CdGePAs (Pc)

CdGePAs was built from CdGePAs (Cc) by rearranging the P and As atoms into a pattern of space group Pc.

Method
VASP relaxed the cell in HSE06, with PBE PAW potentials (P, Ge_d, As, Cd), a 500 eV cutoff, Gaussian smearing of 0.02 eV, 25% exact exchange screened at 0.2 1/Å, and energies, forces and stresses corrected to twice the k-points along each axis by r2SCAN's change. A copy was also relaxed with r2SCAN (VASP).

Computing times, on virtual CPUs of a shared Intel Xeon server
Method | k-points | One run
HSE06 (VASP) | 2×2×2 | 7.2 min on 16 CPUs
r2SCAN (VASP) | 4×4×3 | 4.8 min on 8 CPUs
SCAN+rVV10 (VASP) | 4×4×3 | 6.8 min on 6 CPUs
Hartree-Fock (VASP) | 2×2×2 | 8.5 min on 16 CPUs
One run is the wall time to compute the 16-atom cell from scratch, at fixed geometry with those k-points, plus any analysis of its bands, orbitals and charges, which differs between methods. Semilocal runs correct the energies, forces and stresses of HSE06 (VASP) for a coarse k-mesh, and a single run's time leaves them out.

The formation energy's elemental references include orthorhombic P. The HSE06 k-mesh is coarse, which can put its gap about 0.1 eV off.

Properties
Band gap (eV): HSE06 gives 1.12, r2SCAN gives 0.66
Formation energy (eV/atom): HSE06 gives −0.151, r2SCAN gives −0.152
Volume per atom (Å³): HSE06 gives 23.83, r2SCAN gives 23.83

In HSE06 the gap is direct in this ordered cell; the valence edge is mainly As p and P p; the conduction edge is mainly Ge s, P s, As s and Cd s. Hartree-Fock typically makes a semiconductor's gap 5.9 eV too wide. Hartree-Fock in the program VASP disagrees on the band gap, giving 7.10 eV. Local-orbital LDA in the program SIESTA disagrees on the band gap, giving 0.15 eV.

Stability
At 0 K, the machine-learned potential PET-OMAD-S finds no imaginary vibration in a supercell of 64 atoms.

Structure
The crystal is monoclinic (Pc). Its primitive cell in POSCAR format:
CdGePAs
1.0
0.001 -4.1493 -5.5324
0.0025 4.1477 -5.5312
8.3079 -0.0015 0.0026
P As Ge Cd
4 4 4 4
Direct
0.9792 0.7717 0.4877
0.5147 0.7327 0.2459
0.9792 0.2717 0.282
0.5147 0.2327 0.5238
0.4847 0.2613 0.9989
0.0131 0.2365 0.7423
0.4847 0.7613 0.7708
0.0131 0.7365 0.0274
0.8673 0.625 0.2651
0.3788 0.1263 0.754
0.8673 0.125 0.5046
0.3788 0.6263 0.0157
0.3664 0.6195 0.502
0.8803 0.1324 0.0185
0.3664 0.1195 0.2677
0.8803 0.6324 0.7512